Magnetic moments of NdFe4Ga8 (I4/mmm)

The starting structure is Materials Project mp-1209923.

Method
VASP relaxed the atoms and the lattice in PBE, with PBE PAW potentials (Fe_pv, Ga_d, Nd_3), a 520 eV cutoff, Gaussian smearing of 0.1 eV and 6×6×6 k-points along the computed cell's own vectors. The spins are collinear and spin–orbit coupling is left out, so no moment has an orbital part. An atom's moment is the part within a sphere round it, so the atoms' moments needn't add up to the cell's. In a test, such moments on V to Ni lay typically 0.2 to 0.4 μB from measured ordered moments. In a test, a search of spin orders like the one below ended with antiparallel spins for three in four known antiferromagnets, and with parallel ones for seven in eight ferromagnets.

Computing times, on virtual CPUs of a shared server
Method | k-points | Work | Runs | Total CPU time
PBE (VASP) | 6×6×6 | 1 cell of 13 atoms, relaxed | 6 | 9.1 h
A total includes any relaxation, mostly from another method's geometry, and further runs for band edges, spin states, other properties or references, whose cells and meshes can differ.

The 4f electrons of Nd are frozen in the core, as in Nd³⁺, so no computed moment includes theirs. By Hund's rules the free ion has 3.27 μB, from spin and orbit together, and a crystal's field can lower that. The PBE formation energy is against the pure elements, each relaxed by the same method, and has no fitted corrections. In a test on known compounds, such values lay typically 0.05 eV per atom from measured enthalpies, and over 0.18 in one case of ten. It doesn't show whether the crystal is stable against other compounds.

Structure
The crystal is tetragonal (I4/mmm). Its 13-atom cell in JSON:
{"lattice_angstrom": [[-4.4034, 4.4034, 2.5373], [4.4034, -4.4034, 2.5373], [4.4034, 4.4034, -2.5373]], "species": ["Fe", "Fe", "Fe", "Fe", "Ga", "Ga", "Ga", "Ga", "Ga", "Ga", "Ga", "Ga", "Nd"], "fractional": [[0.5, 0.5, 0.5], [0.0, 0.0, 0.5], [0.0, 0.5, 0.0], [0.5, 0.0, 0.0], [0.3413, 0.0, 0.3413], [0.6587, 0.0, 0.6587], [0.0, 0.3413, 0.3413], [0.0, 0.6587, 0.6587], [0.2741, 0.5, 0.7741], [0.7259, 0.5, 0.2259], [0.5, 0.2741, 0.7741], [0.5, 0.7259, 0.2259], [0.0, 0.0, 0.0]]}

Spin moments in μB, without the 4f electrons of Nd, in the same order of atoms:
PBE: 1.72 1.72 1.72 1.72 −0.04 −0.04 −0.04 −0.04 −0.04 −0.04 −0.04 −0.04 −0.06

Results
Net spin moment of the 13-atom cell, without the 4f electrons of Nd: PBE gives 6.38 μB
Formation energy: PBE gives −0.272 eV/atom
Volume: PBE gives 15.14 Å³ per atom

In PBE the state given has parallel spins, and no gap or one of under 0.1 eV. Its spins started with sizes of 3 μB on Fe. The crystal was first relaxed from a start with parallel spins, and two other patterns of signs were then tried at that geometry. The first state is the one given. The nearest other had antiparallel spins that cancel, and lay 4 meV per atom of Fe above it. So small a difference leaves the true order open. The relaxation kept the symmetry of the atoms and their starting spins. Any distortions of under 0.02 Å were then averaged out.